Relaxed structures: ZrP2S6

Biaxial strain was applied to ZrP2S6 in the (100) plane. Positive strain is tensile. The atoms and the rest of the lattice relaxed, so that the only stress is the imposed one.

ZrP2S6 (Fdd2), -2.4% biaxial strain in the (100) plane, relaxed in PBEsol (VASP):
{"group": "Fdd2", "cell": {"a": 8.113, "b": 11.251, "c": 21.315}, "sites": [["P", "16b", 0.1083, 0.0612, 0.5625], ["S", "16b", 0.0079, 0.2259, 0.3857], ["S", "16b", 0.0142, 0.2276, 0.5706], ["S", "16b", 0.0249, 0.2747, 0.7305], ["Zr", "8a", 0, 0, 0.399]]}

ZrP2S6 (Fdd2), -1.2% biaxial strain in the (100) plane, relaxed in PBEsol (VASP):
{"group": "Fdd2", "cell": {"a": 7.977, "b": 11.389, "c": 21.577}, "sites": [["P", "16b", 0.1085, 0.0622, 0.5624], ["S", "16b", 0.0105, 0.2256, 0.5715], ["S", "16b", 0.0125, 0.2228, 0.3843], ["S", "16b", 0.0239, 0.2774, 0.7308], ["Zr", "8a", 0, 0, 0.3993]]}

ZrP2S6 (Fdd2), +1.2% biaxial strain in the (100) plane, relaxed in PBEsol (VASP):
{"group": "Fdd2", "cell": {"a": 7.756, "b": 11.666, "c": 22.101}, "sites": [["P", "16b", 0.1083, 0.064, 0.5622], ["S", "16b", 0.0039, 0.2221, 0.5734], ["S", "16b", 0.0205, 0.2168, 0.3819], ["S", "16b", 0.0234, 0.2828, 0.7314], ["Zr", "8a", 0, 0, 0.3997]]}

ZrP2S6 (Fdd2), +2.4% biaxial strain in the (100) plane, relaxed in PBEsol (VASP):
{"group": "Fdd2", "cell": {"a": 7.666, "b": 11.804, "c": 22.363}, "sites": [["P", "16b", 0.108, 0.0648, 0.5621], ["S", "16b", 0.0012, 0.2205, 0.5742], ["S", "16b", 0.0239, 0.2854, 0.7317], ["S", "16b", 0.0239, 0.2139, 0.3807], ["Zr", "8a", 0, 0, 0.4]]}

ZrP2S6 (Fdd2), +2.4% biaxial strain in the (100) plane, other dimensions held, relaxed in PBEsol (VASP):
{"group": "Fdd2", "cell": {"a": 7.859, "b": 11.804, "c": 22.363}, "sites": [["P", "16b", 0.1066, 0.0645, 0.5624], ["S", "16b", 0.005, 0.2209, 0.5747], ["S", "16b", 0.021, 0.2143, 0.3803], ["S", "16b", 0.0301, 0.2849, 0.7316], ["Zr", "8a", 0, 0, 0.3997]]}
